Computed properties of Lu3O (R-3c)

This crystal was built from Y3O (R-3c) by replacing Y by Lu.

We optimised the atoms and lattice with plane-wave r2SCAN in VASP, keeping the symmetry. For comparison we relaxed it with PBEsol (VASP) and the machine-learned potential MACE-MPA-0.

Computing times, on virtual CPUs of a shared Intel Xeon server
Method | k-points | One run
r2SCAN (VASP) | 8×8×8 | not given
r2SCAN (GPAW) | 8×8×8 | 20 min on 8 CPUs
PBEsol (VASP) | 8×8×8 | not given
sX-LDA (VASP) | 6×6×6 | not given
MACE-MPA-0 | n/a | under 1 s on 1 CPU
One run is the wall time to compute the 8-atom cell from scratch, at fixed geometry with those k-points, plus any analysis of its bands, orbitals and charges, which differs between methods. sX-LDA (VASP) takes its exact exchange from every second k-point along each axis.

The density of states is a broadened average over interpolated bands, and can be 20% or more from the value at the Fermi level itself.

The crystal is trigonal, R-3c (No. 167, hexagonal axes), with a = 5.981 Å, c = 16.287 Å. Its sites are O 6b (0, 0, 0); Lu 18e (0, 0.3468, 1/4).

Property | Method and value
Formation energy (eV/atom) | r2SCAN gives −1.512, PBEsol gives −1.436, MACE-MPA-0 gives −1.436
Volume per atom (Å³) | r2SCAN gives 21.02, PBEsol gives 20.28, MACE-MPA-0 gives 21.08
Bulk modulus (GPa) | MACE-MPA-0 gives 74
Density of states at E_F (states/eV per atom) | r2SCAN gives 0.90, PBEsol gives 0.88

It has no band gap in r2SCAN, and the states at the Fermi level are mainly Lu d. It has none in sX-LDA either.

At 0 K, MACE-MPA-0 finds no imaginary vibration in a supercell of 64 atoms.